Relaxed structures: Ti2FeIr2CuAl2

In Ti2FeIr2CuAl2, one Cu atom in 4 was replaced by Zn or Au. All runs used one cell of 32 atoms, in which the atoms and the lattice relaxed.

Ti2FeIr2CuAl2 (P-4m2), relaxed in r2SCAN+rVV10:
{"group": "P-4m2", "cell": {"a": 4.228, "c": 6.005}, "sites": [["Al", "2g", 0, 0.5, 0.7495], ["Cu", "1c", 0.5, 0.5, 0.5], ["Fe", "1a", 0, 0, 0], ["Ir", "1b", 0.5, 0.5, 0], ["Ir", "1d", 0, 0, 0.5], ["Ti", "2g", 0, 0.5, 0.2462]]}

Ti2FeIr2CuAl2 (P-4m2), relaxed in HSE06:
{"group": "P-4m2", "cell": {"a": 4.233, "c": 6.017}, "sites": [["Al", "2g", 0, 0.5, 0.7506], ["Cu", "1c", 0.5, 0.5, 0.5], ["Fe", "1a", 0, 0, 0], ["Ir", "1b", 0.5, 0.5, 0], ["Ir", "1d", 0, 0, 0.5], ["Ti", "2g", 0, 0.5, 0.246]]}

Zn substituting for Cu in Ti2FeIr2CuAl2 (P-4m2), 1 in 4, relaxed in r2SCAN:
{"group": "I-4m2", "cell": {"a": 8.487, "c": 12.065}, "sites": [["Al", "8i", 0, 0.247, 0.1238], ["Al", "8i", 0, 0.2507, 0.6256], ["Cu", "2d", 0, 0.5, 0.75], ["Cu", "4e", 0, 0, 0.2492], ["Fe", "8g", 0.2498, 0.2498, 0.5], ["Ir", "2a", 0, 0, 0], ["Ir", "2b", 0, 0, 0.5], ["Ir", "4f", 0, 0.5, 0.0014], ["Ir", "8h", 0.2492, 0.2508, 0.25], ["Ti", "8i", 0, 0.2478, 0.3777], ["Ti", "8i", 0, 0.2509, 0.8767], ["Zn", "2c", 0, 0.5, 0.25]]}

Zn substituting for Cu in Ti2FeIr2CuAl2 (P-4m2), 1 in 4, relaxed in PBEsol:
{"group": "I-4m2", "cell": {"a": 8.453, "c": 12.017}, "sites": [["Al", "8i", 0, 0.2469, 0.1241], ["Al", "8i", 0, 0.2507, 0.6259], ["Cu", "2d", 0, 0.5, 0.75], ["Cu", "4e", 0, 0, 0.2493], ["Fe", "8g", 0.2497, 0.2497, 0.5], ["Ir", "2a", 0, 0, 0], ["Ir", "2b", 0, 0, 0.5], ["Ir", "4f", 0, 0.5, 0.0014], ["Ir", "8h", 0.2493, 0.2507, 0.25], ["Ti", "8i", 0, 0.2478, 0.3783], ["Ti", "8i", 0, 0.2509, 0.8775], ["Zn", "2c", 0, 0.5, 0.25]]}

Zn substituting for Cu in Ti2FeIr2CuAl2 (P-4m2), 1 in 4, relaxed in r2SCAN+rVV10:
{"group": "I-4m2", "cell": {"a": 8.466, "c": 12.035}, "sites": [["Al", "8i", 0, 0.247, 0.1239], ["Al", "8i", 0, 0.2507, 0.6256], ["Cu", "2d", 0, 0.5, 0.75], ["Cu", "4e", 0, 0, 0.2493], ["Fe", "8g", 0.2498, 0.2498, 0.5], ["Ir", "2a", 0, 0, 0], ["Ir", "2b", 0, 0, 0.5], ["Ir", "4f", 0, 0.5, 0.0014], ["Ir", "8h", 0.2492, 0.2508, 0.25], ["Ti", "8i", 0, 0.2478, 0.3777], ["Ti", "8i", 0, 0.2508, 0.8767], ["Zn", "2c", 0, 0.5, 0.25]]}

Zn substituting for Cu in Ti2FeIr2CuAl2 (P-4m2), 1 in 4, relaxed in HSE06:
{"group": "I-4m2", "cell": {"a": 8.476, "c": 12.056}, "sites": [["Al", "8i", 0, 0.2469, 0.1233], ["Al", "8i", 0, 0.2508, 0.6252], ["Cu", "2d", 0, 0.5, 0.75], ["Cu", "4e", 0, 0, 0.2494], ["Fe", "8g", 0.2499, 0.2499, 0.5], ["Ir", "2a", 0, 0, 0], ["Ir", "2b", 0, 0, 0.5], ["Ir", "4f", 0, 0.5, 0.0014], ["Ir", "8h", 0.2491, 0.2509, 0.25], ["Ti", "8i", 0, 0.2478, 0.3778], ["Ti", "8i", 0, 0.2509, 0.8767], ["Zn", "2c", 0, 0.5, 0.25]]}

Au substituting for Cu in Ti2FeIr2CuAl2 (P-4m2), 1 in 4, spin-polarized, relaxed in r2SCAN:
{"group": "I-4m2", "cell": {"a": 8.525, "c": 12.19}, "sites": [["Al", "8i", 0, 0.2448, 0.1216], ["Al", "8i", 0, 0.2509, 0.6254], ["Au", "2c", 0, 0.5, 0.25], ["Cu", "2d", 0, 0.5, 0.75], ["Cu", "4e", 0, 0, 0.2492], ["Fe", "8g", 0.2492, 0.2492, 0.5], ["Ir", "2a", 0, 0, 0], ["Ir", "2b", 0, 0, 0.5], ["Ir", "4f", 0, 0.5, 0.5007], ["Ir", "8h", 0.2492, 0.2508, 0.75], ["Ti", "8i", 0, 0.2451, 0.3819], ["Ti", "8i", 0, 0.2509, 0.8782]]}

Au substituting for Cu in Ti2FeIr2CuAl2 (P-4m2), 1 in 4, spin-polarized, relaxed in PBEsol:
{"group": "I-4m2", "cell": {"a": 8.481, "c": 12.061}, "sites": [["Al", "8i", 0, 0.2446, 0.1224], ["Al", "8i", 0, 0.2504, 0.6262], ["Au", "2c", 0, 0.5, 0.25], ["Cu", "2d", 0, 0.5, 0.75], ["Cu", "4e", 0, 0, 0.2495], ["Fe", "8g", 0.2493, 0.2493, 0.5], ["Ir", "2a", 0, 0, 0], ["Ir", "2b", 0, 0, 0.5], ["Ir", "4f", 0, 0.5, 0.5012], ["Ir", "8h", 0.2494, 0.2506, 0.75], ["Ti", "8i", 0, 0.2452, 0.3814], ["Ti", "8i", 0, 0.2505, 0.8775]]}

Au substituting for Cu in Ti2FeIr2CuAl2 (P-4m2), 1 in 4, spin-polarized, relaxed in r2SCAN+rVV10:
{"group": "I-4m2", "cell": {"a": 8.502, "c": 12.155}, "sites": [["Al", "8i", 0, 0.2448, 0.1216], ["Al", "8i", 0, 0.2509, 0.6254], ["Au", "2c", 0, 0.5, 0.25], ["Cu", "2d", 0, 0.5, 0.75], ["Cu", "4e", 0, 0, 0.2492], ["Fe", "8g", 0.2492, 0.2492, 0.5], ["Ir", "2a", 0, 0, 0], ["Ir", "2b", 0, 0, 0.5], ["Ir", "4f", 0, 0.5, 0.5006], ["Ir", "8h", 0.2493, 0.2507, 0.75], ["Ti", "8i", 0, 0.2451, 0.3818], ["Ti", "8i", 0, 0.2509, 0.8781]]}
